Relaxed structures: CoPtNi

In CoPtNi, every Co atom was replaced by Mn or Pd. Each began in the structure of CoPtNi, and the atoms and the lattice relaxed within its symmetry.

PdPtNi (P3m1), held on the lattice of CoPtNi, spin-polarized, relaxed in PBEsol (VASP):
{"group": "P3m1", "cell": {"a": 2.621, "c": 6.201}, "sites": [["Ni", "1a", 0, 0, 0.9981], ["Pd", "1b", "1/3", "2/3", 0.6818], ["Pt", "1c", "2/3", "1/3", 0.3201]]}
